Relaxed structures: ZrNiAl

In ZrNiAl, every Al atom was replaced by Cu or Sn. Each began in the structure of ZrNiAl, and the atoms and the lattice relaxed within its symmetry.

ZrNiAl (P-62m), relaxed in WC (SIESTA):
{"group": "P-62m", "cell": {"a": 6.807, "c": 3.514}, "sites": [["Al", "3f", 0, 0.2493, 0], ["Ni", "1b", 0, 0, 0.5], ["Ni", "2c", "1/3", "2/3", 0], ["Zr", "3g", 0, 0.5904, 0.5]]}

ZrNiCu (P-62m), relaxed in r2SCAN (VASP):
{"group": "P-62m", "cell": {"a": 6.688, "c": 3.434}, "sites": [["Cu", "3f", 0, 0.2529, 0], ["Ni", "1b", 0, 0, 0.5], ["Ni", "2c", "1/3", "2/3", 0], ["Zr", "3g", 0, 0.5994, 0.5]]}

ZrNiCu (P-62m), relaxed in WC (SIESTA):
{"group": "P-62m", "cell": {"a": 6.664, "c": 3.406}, "sites": [["Cu", "3f", 0, 0.2548, 0], ["Ni", "1b", 0, 0, 0.5], ["Ni", "2c", "1/3", "2/3", 0], ["Zr", "3g", 0, 0.5998, 0.5]]}

ZrNiSn (P-62m), relaxed in r2SCAN (VASP):
{"group": "P-62m", "cell": {"a": 6.851, "c": 3.949}, "sites": [["Ni", "1b", 0, 0, 0.5], ["Ni", "2c", "1/3", "2/3", 0], ["Sn", "3f", 0, 0.2656, 0], ["Zr", "3g", 0, 0.5977, 0.5]]}

ZrNiSn (P-62m), relaxed in WC (SIESTA):
{"group": "P-62m", "cell": {"a": 6.885, "c": 3.866}, "sites": [["Ni", "1b", 0, 0, 0.5], ["Ni", "2c", "1/3", "2/3", 0], ["Sn", "3f", 0, 0.2655, 0], ["Zr", "3g", 0, 0.5995, 0.5]]}

ZrNiSn (P-62m), held on the lattice of ZrNiAl, relaxed in PBE (VASP):
{"group": "P-62m", "cell": {"a": 6.875, "c": 3.536}, "sites": [["Ni", "1b", 0, 0, 0.5], ["Ni", "2c", "1/3", "2/3", 0], ["Sn", "3f", 0, 0.2659, 0], ["Zr", "3g", 0, 0.6035, 0.5]]}

ZrNiSn (P-62m), held on the lattice of ZrNiAl, relaxed in r2SCAN (VASP):
{"group": "P-62m", "cell": {"a": 6.845, "c": 3.511}, "sites": [["Ni", "1b", 0, 0, 0.5], ["Ni", "2c", "1/3", "2/3", 0], ["Sn", "3f", 0, 0.2651, 0], ["Zr", "3g", 0, 0.6029, 0.5]]}

ZrNiSn (P-62m), held on the lattice of ZrNiAl, relaxed in WC (SIESTA):
{"group": "P-62m", "cell": {"a": 6.809, "c": 3.512}, "sites": [["Ni", "1b", 0, 0, 0.5], ["Ni", "2c", "1/3", "2/3", 0], ["Sn", "3f", 0, 0.2658, 0], ["Zr", "3g", 0, 0.6026, 0.5]]}
